Relaxed structures: WB

A uniaxial stress strained WB along [100]. Positive strain is tensile. The atoms and the rest of the lattice relaxed, so that the only stress is the imposed one.

WB (I41/amd), relaxed in r2SCAN (VASP):
{"group": "I4_1/amd", "origin": 2, "cell": {"a": 3.133, "c": 16.904}, "sites": [["B", "8e", 0, 0.25, 0.0311], ["W", "8e", 0, 0.25, 0.1781]]}

WB (I41/amd), relaxed in AM05 (Quantum ESPRESSO):
{"group": "I4_1/amd", "origin": 2, "cell": {"a": 3.114, "c": 16.842}, "sites": [["B", "8e", 0, 0.25, 0.2188], ["W", "8e", 0, 0.25, 0.0719]]}

WB (I41/amd), relaxed in r2SCAN+rVV10 (VASP):
{"group": "I4_1/amd", "origin": 2, "cell": {"a": 3.129, "c": 16.882}, "sites": [["B", "8e", 0, 0.25, 0.2188], ["W", "8e", 0, 0.25, 0.072]]}

WB (I41/amd), relaxed in TM (VASP):
{"group": "I4_1/amd", "origin": 2, "cell": {"a": 3.127, "c": 16.89}, "sites": [["B", "8e", 0, 0.25, 0.2188], ["W", "8e", 0, 0.25, 0.0719]]}

WB (I41/amd), +1.5% uniaxial strain along [100], relaxed in r2SCAN (VASP):
{"group": "Imma", "cell": {"a": 3.119, "b": 3.18, "c": 16.833}, "sites": [["B", "4e", 0, 0.25, 0.2812], ["B", "4e", 0, 0.25, 0.9688], ["W", "4e", 0, 0.25, 0.428], ["W", "4e", 0, 0.25, 0.8218]]}

WB (I41/amd), +1.5% uniaxial strain along [100], relaxed in PBEsol (VASP):
{"group": "Imma", "cell": {"a": 3.108, "b": 3.169, "c": 16.796}, "sites": [["B", "4e", 0, 0.25, 0.2814], ["B", "4e", 0, 0.25, 0.9686], ["W", "4e", 0, 0.25, 0.4279], ["W", "4e", 0, 0.25, 0.8219]]}

WB (I41/amd), +1.5% uniaxial strain along [100], relaxed in r2SCAN+rVV10 (VASP):
{"group": "Imma", "cell": {"a": 3.116, "b": 3.176, "c": 16.812}, "sites": [["B", "4e", 0, 0.25, 0.2813], ["B", "4e", 0, 0.25, 0.9687], ["W", "4e", 0, 0.25, 0.4279], ["W", "4e", 0, 0.25, 0.8219]]}

WB (I41/amd), +3% uniaxial strain along [100], relaxed in r2SCAN (VASP):
{"group": "Imma", "cell": {"a": 3.106, "b": 3.227, "c": 16.764}, "sites": [["B", "4e", 0, 0.25, 0.2813], ["B", "4e", 0, 0.25, 0.9686], ["W", "4e", 0, 0.25, 0.4279], ["W", "4e", 0, 0.25, 0.8218]]}

WB (I41/amd), +3% uniaxial strain along [100], relaxed in PBEsol (VASP):
{"group": "Imma", "cell": {"a": 3.095, "b": 3.216, "c": 16.725}, "sites": [["B", "4e", 0, 0.25, 0.2815], ["B", "4e", 0, 0.25, 0.9685], ["W", "4e", 0, 0.25, 0.4279], ["W", "4e", 0, 0.25, 0.8218]]}

WB (I41/amd), +3% uniaxial strain along [100], relaxed in r2SCAN+rVV10 (VASP):
{"group": "Imma", "cell": {"a": 3.103, "b": 3.223, "c": 16.743}, "sites": [["B", "4e", 0, 0.25, 0.2814], ["B", "4e", 0, 0.25, 0.9685], ["W", "4e", 0, 0.25, 0.4279], ["W", "4e", 0, 0.25, 0.8218]]}

WB (I41/amd), +4.5% uniaxial strain along [100], relaxed in r2SCAN (VASP):
{"group": "Imma", "cell": {"a": 3.093, "b": 3.274, "c": 16.694}, "sites": [["B", "4e", 0, 0.25, 0.2815], ["B", "4e", 0, 0.25, 0.9684], ["W", "4e", 0, 0.25, 0.4279], ["W", "4e", 0, 0.25, 0.8217]]}

WB (I41/amd), +4.5% uniaxial strain along [100], relaxed in PBEsol (VASP):
{"group": "Imma", "cell": {"a": 3.082, "b": 3.263, "c": 16.653}, "sites": [["B", "4e", 0, 0.25, 0.2817], ["B", "4e", 0, 0.25, 0.9683], ["W", "4e", 0, 0.25, 0.4278], ["W", "4e", 0, 0.25, 0.8217]]}

WB (I41/amd), +4.5% uniaxial strain along [100], relaxed in AM05 (Quantum ESPRESSO):
{"group": "Imma", "cell": {"a": 3.074, "b": 3.255, "c": 16.63}, "sites": [["B", "4e", 0, 0.25, 0.2184], ["B", "4e", 0, 0.25, 0.5317], ["W", "4e", 0, 0.25, 0.0722], ["W", "4e", 0, 0.25, 0.6783]]}

WB (I41/amd), +4.5% uniaxial strain along [100], relaxed in r2SCAN+rVV10 (VASP):
{"group": "Imma", "cell": {"a": 3.09, "b": 3.27, "c": 16.674}, "sites": [["B", "4e", 0, 0.25, 0.2816], ["B", "4e", 0, 0.25, 0.9683], ["W", "4e", 0, 0.25, 0.4279], ["W", "4e", 0, 0.25, 0.8217]]}

WB (I41/amd), +4.5% uniaxial strain along [100], relaxed in TM (VASP):
{"group": "Imma", "cell": {"a": 3.086, "b": 3.267, "c": 16.677}, "sites": [["B", "4e", 0, 0.25, 0.2184], ["B", "4e", 0, 0.25, 0.5317], ["W", "4e", 0, 0.25, 0.0721], ["W", "4e", 0, 0.25, 0.6783]]}

WB (I41/amd), +4.5% uniaxial strain along [100], other dimensions held, relaxed in r2SCAN (VASP):
{"group": "Imma", "cell": {"a": 3.133, "b": 3.274, "c": 16.905}, "sites": [["B", "4e", 0, 0.25, 0.2187], ["B", "4e", 0, 0.25, 0.5314], ["W", "4e", 0, 0.25, 0.0719], ["W", "4e", 0, 0.25, 0.6784]]}

WB (I41/amd), +4.5% uniaxial strain along [100], other dimensions held, relaxed in PBEsol (VASP):
{"group": "Imma", "cell": {"a": 3.123, "b": 3.263, "c": 16.869}, "sites": [["B", "4e", 0, 0.25, 0.2815], ["B", "4e", 0, 0.25, 0.9684], ["W", "4e", 0, 0.25, 0.428], ["W", "4e", 0, 0.25, 0.8216]]}

WB (I41/amd), +4.5% uniaxial strain along [100], other dimensions held, relaxed in r2SCAN+rVV10 (VASP):
{"group": "Imma", "cell": {"a": 3.129, "b": 3.27, "c": 16.882}, "sites": [["B", "4e", 0, 0.25, 0.2814], ["B", "4e", 0, 0.25, 0.9685], ["W", "4e", 0, 0.25, 0.428], ["W", "4e", 0, 0.25, 0.8216]]}
